Relaxed structures: InAlPAs

In InAlPAs, every In atom was replaced by Ga or Tl. Each began in the structure of InAlPAs, and the atoms and the lattice relaxed within its symmetry.

InAlPAs (R3m), relaxed in SG4 (VASP):
{"group": "R3m", "cell": {"a": 4.081, "c": 19.924}, "sites": [["Al", "3a", 0, 0, 0.502], ["As", "3a", 0, 0, 0.13], ["In", "3a", 0, 0, 0.9981], ["P", "3a", 0, 0, 0.6199]]}

GaAlPAs (R3m), relaxed in r2SCAN (VASP):
{"group": "R3m", "cell": {"a": 3.936, "c": 19.281}, "sites": [["Al", "3a", 0, 0, 0.5022], ["As", "3a", 0, 0, 0.125], ["Ga", "3a", 0, 0, 0.9978], ["P", "3a", 0, 0, 0.625]]}

GaAlPAs (R3m), relaxed in PBEsol (VASP):
{"group": "R3m", "cell": {"a": 3.932, "c": 19.275}, "sites": [["Al", "3a", 0, 0, 0.5024], ["As", "3a", 0, 0, 0.1247], ["Ga", "3a", 0, 0, 0.9976], ["P", "3a", 0, 0, 0.6253]]}

GaAlPAs (R3m), relaxed in SG4 (VASP):
{"group": "R3m", "cell": {"a": 3.922, "c": 19.23}, "sites": [["Al", "3a", 0, 0, 0.5026], ["As", "3a", 0, 0, 0.1247], ["Ga", "3a", 0, 0, 0.9975], ["P", "3a", 0, 0, 0.6253]]}

TlAlPAs (R3m), relaxed in r2SCAN (VASP):
{"group": "R3m", "cell": {"a": 4.141, "c": 20.22}, "sites": [["Al", "3a", 0, 0, 0.4983], ["As", "3a", 0, 0, 0.8682], ["P", "3a", 0, 0, 0.3821], ["Tl", "3a", 0, 0, 0.0015]]}

TlAlPAs (R3m), relaxed in SG4 (VASP):
{"group": "R3m", "cell": {"a": 4.126, "c": 20.1}, "sites": [["Al", "3a", 0, 0, 0.5017], ["As", "3a", 0, 0, 0.1317], ["P", "3a", 0, 0, 0.6183], ["Tl", "3a", 0, 0, 0.9983]]}

GaAlPAs (R3m), held on the lattice of InAlPAs, relaxed in r2SCAN (VASP):
{"group": "R3m", "cell": {"a": 4.096, "c": 20.019}, "sites": [["Al", "3a", 0, 0, 0.4979], ["As", "3a", 0, 0, 0.8745], ["Ga", "3a", 0, 0, 0.0021], ["P", "3a", 0, 0, 0.3755]]}

GaAlPAs (R3m), held on the lattice of InAlPAs, relaxed in PBEsol (VASP):
{"group": "R3m", "cell": {"a": 4.09, "c": 19.967}, "sites": [["Al", "3a", 0, 0, 0.5022], ["As", "3a", 0, 0, 0.1252], ["Ga", "3a", 0, 0, 0.9977], ["P", "3a", 0, 0, 0.6248]]}

GaAlPAs (R3m), held on the lattice of InAlPAs, relaxed in SG4 (VASP):
{"group": "R3m", "cell": {"a": 4.081, "c": 19.924}, "sites": [["Al", "3a", 0, 0, 0.5024], ["As", "3a", 0, 0, 0.1252], ["Ga", "3a", 0, 0, 0.9976], ["P", "3a", 0, 0, 0.6248]]}
